Relaxed structures: TaSi4C5

In TaSi4C5, every Ta atom was replaced by Ge or Hf. Each began in the structure of TaSi4C5, and the atoms and the lattice relaxed within its symmetry.

HfSi4C5 (R3m), relaxed in PBE (GPAW):
{"group": "R3m", "cell": {"a": 3.141, "c": 39.712}, "sites": [["C", "3a", 0, 0, 0.0678], ["C", "3a", 0, 0, 0.1451], ["C", "3a", 0, 0, 0.2746], ["C", "3a", 0, 0, 0.6716], ["C", "3a", 0, 0, 0.8778], ["Hf", "3a", 0, 0, 0.7611], ["Si", "3a", 0, 0, 0.021], ["Si", "3a", 0, 0, 0.227], ["Si", "3a", 0, 0, 0.6239], ["Si", "3a", 0, 0, 0.8301]]}

GeSi4C5 (Cm), held on the lattice of TaSi4C5, relaxed in PBE (GPAW):
{"group": "Cm", "cell": {"a": 5.464, "b": 3.154, "c": 13.297, "beta": 97.95}, "sites": [["C", "2a", 0.0991, 0.5, 0.7972], ["C", "2a", 0.1344, 0, 0.4032], ["C", "2a", 0.3668, 0.5, 0.6002], ["C", "2a", 0.4023, 0, 0.2068], ["C", "2a", 0.4981, 0.5, 0.994], ["Ge", "2a", 0.05, 0, 0.1504], ["Si", "2a", 0.1485, 0.5, 0.9455], ["Si", "2a", 0.1836, 0, 0.5509], ["Si", "2a", 0.416, 0.5, 0.7479], ["Si", "2a", 0.4512, 0, 0.3538]]}
